Relaxed structures: Si3N4

The outermost plane of N on both faces of a (0001) film of Si3N4 was replaced by P, As or Sb. The film has 35 atoms in its cell. They relaxed, at the in-plane lattice that an earlier step gave it.

A (0001) film of Si3N4, about 7 Å thick, relaxed in LDA (VASP):
35
Lattice="7.5903 0 0 -3.7951 6.5734 0 0 0 18.7857" pbc="T T F"
N 3.795 2.191 6.216
N -0.966 2.193 6.464
N 2.379 4.64 6.464
N -1.412 6.314 6.464
Si 2.359 1.327 6.684
Si 5.261 1.38 6.684
Si 3.765 3.867 6.684
N 5.101 0.249 7.94
N 1.46 2.031 7.94
Si -0.172 2.67 7.874
N 4.824 4.293 7.94
N 0 4.382 7.915
Si 1.569 5.089 7.874
Si -1.397 5.388 7.874
Si 5.229 1.191 9.393
Si 2.212 1.449 9.393
N -0.915 2.133 9.393
N 3.795 2.191 9.393
Si 3.944 3.933 9.393
N 2.405 4.715 9.393
N -1.491 6.299 9.393
N 5.101 0.249 10.846
N 1.46 2.031 10.846
N 4.824 4.293 10.846
Si -0.172 2.67 10.912
N 0 4.382 10.871
Si 1.569 5.089 10.912
Si -1.397 5.388 10.912
Si 2.359 1.327 12.102
Si 5.261 1.38 12.102
Si 3.765 3.867 12.102
N -0.966 2.193 12.322
N 2.379 4.64 12.322
N -1.412 6.314 12.322
N 3.795 2.191 12.57

A (0001) film of Si3N4, about 7 Å thick, with P for the outermost N, relaxed in LDA (VASP):
35
Lattice="7.5903 0 0 -3.7951 6.5734 0 0 0 19.3544" pbc="T T F"
P 3.795 2.191 5.645
N -0.818 2.066 6.751
N 2.415 4.832 6.751
N -1.597 6.249 6.751
Si 5.409 1.21 6.863
Si 2.138 1.284 6.863
Si 3.838 4.079 6.863
N 5.084 0.267 8.243
N 1.484 2.037 8.243
Si -0.145 2.665 8.176
N 4.817 4.269 8.243
N 0 4.382 8.17
Si 1.56 5.116 8.176
Si -1.415 5.366 8.176
Si 5.22 1.224 9.677
Si 2.246 1.441 9.677
N -0.918 2.155 9.677
N 3.795 2.191 9.677
Si 3.92 3.908 9.677
N 2.388 4.701 9.677
N -1.47 6.291 9.677
N 5.084 0.267 11.111
N 1.484 2.037 11.111
N 4.817 4.269 11.111
Si -0.145 2.665 11.178
N 0 4.382 11.184
Si 1.56 5.116 11.178
Si -1.415 5.366 11.178
Si 5.409 1.21 12.491
Si 2.138 1.284 12.491
Si 3.838 4.079 12.491
N -0.818 2.066 12.603
N 2.415 4.832 12.603
N -1.597 6.249 12.603
P 3.795 2.191 13.709

A (0001) film of Si3N4, about 7 Å thick, with As for the outermost N, relaxed in LDA (VASP):
35
Lattice="7.5903 0 0 -3.7951 6.5734 0 0 0 19.3544" pbc="T T F"
As 3.795 2.191 5.57
Si 5.815 0.661 6.749
Si 1.46 1.206 6.749
Si 4.11 4.706 6.749
N -0.347 1.653 6.759
N 2.537 5.447 6.759
N -2.191 6.048 6.759
N 0 4.382 8.05
Si -0.093 2.642 8.21
Si 1.553 5.172 8.21
Si -1.46 5.332 8.21
N 5.094 0.298 8.29
N 1.506 2.012 8.29
N 4.785 4.263 8.29
Si 5.185 1.264 9.677
Si 2.297 1.451 9.677
N -0.959 2.224 9.677
N 3.795 2.191 9.677
Si 3.903 3.858 9.677
N 2.349 4.631 9.677
N -1.39 6.292 9.677
N 5.094 0.298 11.065
N 1.506 2.012 11.065
Si -0.093 2.642 11.145
N 4.785 4.263 11.065
Si 1.553 5.172 11.145
Si -1.46 5.332 11.145
N 0 4.382 11.304
Si 5.815 0.661 12.606
Si 1.46 1.206 12.606
N -0.347 1.653 12.596
Si 4.11 4.706 12.606
N 2.537 5.447 12.596
N -2.191 6.048 12.596
As 3.795 2.191 13.784

A (0001) film of Si3N4, about 7 Å thick, with Sb for the outermost N, relaxed in LDA (VASP):
35
Lattice="7.5903 0 0 -3.7951 6.5734 0 0 0 19.3544" pbc="T T F"
Sb 3.795 2.191 5.406
Si 5.827 0.635 6.743
Si 1.432 1.209 6.743
Si 4.126 4.729 6.743
N -0.355 1.651 6.765
N 2.543 5.44 6.765
N -2.188 6.055 6.765
N 0 4.382 8.05
Si -0.095 2.642 8.213
Si 1.554 5.17 8.213
Si -1.459 5.334 8.213
N 5.092 0.297 8.287
N 1.506 2.015 8.287
N 4.787 4.261 8.287
Si 5.183 1.261 9.677
Si 2.295 1.454 9.677
N -0.961 2.223 9.677
N 3.795 2.191 9.677
Si 3.907 3.858 9.677
N 2.351 4.63 9.677
N -1.39 6.294 9.677
N 5.092 0.297 11.068
N 1.506 2.015 11.068
Si -0.095 2.642 11.142
N 4.787 4.261 11.068
Si 1.554 5.17 11.142
Si -1.459 5.334 11.142
N 0 4.382 11.304
Si 5.827 0.635 12.612
Si 1.432 1.209 12.612
N -0.355 1.651 12.589
Si 4.126 4.729 12.612
N 2.543 5.44 12.589
N -2.188 6.055 12.589
Sb 3.795 2.191 13.948
